Crystal record: Ga7Al3 (C2/m)

The starting structure is a calculated one from the Alexandria database (agm003291199).

We optimised the atoms and lattice with plane-wave r2SCAN in our DFT code, keeping the symmetry. For comparison we relaxed it with PBEsol (our DFT code) and the machine-learned potential PET-OMAD-S.

Computing times, on virtual CPUs of a shared AMD EPYC server
Method | k-points | One run
r2SCAN (our DFT code) | 9×6×9 | 2.6 min on 1 CPU
r2SCAN (GPAW) | 9×6×9 | not given
PBEsol (our DFT code) | 9×6×9 | 87 s on 1 CPU
r2SCAN+D4 (our DFT code) | 9×6×9 | 70 s on 1 CPU
HSE06 (our DFT code) | 9×6×9 | 70 s on 12 CPUs
PET-OMAD-S | n/a | under 1 s on 1 CPU
One run is the wall time to compute the 10-atom cell from scratch, at fixed geometry with those k-points, plus any analysis of its bands, orbitals and charges, which differs between methods.

The density of states is a broadened average over interpolated bands, and can be 20% or more from the value at the Fermi level itself.

The crystal is monoclinic, C2/m (No. 12), with a = 15.248 Å, b = 3.946 Å, c = 5.859 Å, β = 105.2°. Its sites are Al 2c (0, 0, 1/2), 4i (0.2003, 0, 0.100); Ga 2a (0, 0, 0), 4i (0.2005, 0, 0.601), 4i (0.3970, 0, 0.200), 4i (0.5984, 0, 0.298).

Property | r2SCAN | PBEsol | PET-OMAD-S
Formation energy (eV/atom) | 0.117 | 0.022 | 0.031
Volume per atom (Å³) | 17.01 | 17.10 | 17.06
Bulk modulus (GPa) | n/a | n/a | 61
Density of states at E_F (states/eV per atom) | 0.34 | 0.37 | n/a
Highest phonon at Γ (cm⁻¹) | n/a | 225 | 210

It has no band gap in r2SCAN, and the states at the Fermi level are mainly Ga p and Ga s. It has none in HSE06 either.

At 0 K, PET-OMAD-S finds no imaginary vibration in a supercell of 40 atoms. In r2SCAN it is unstable against its elements.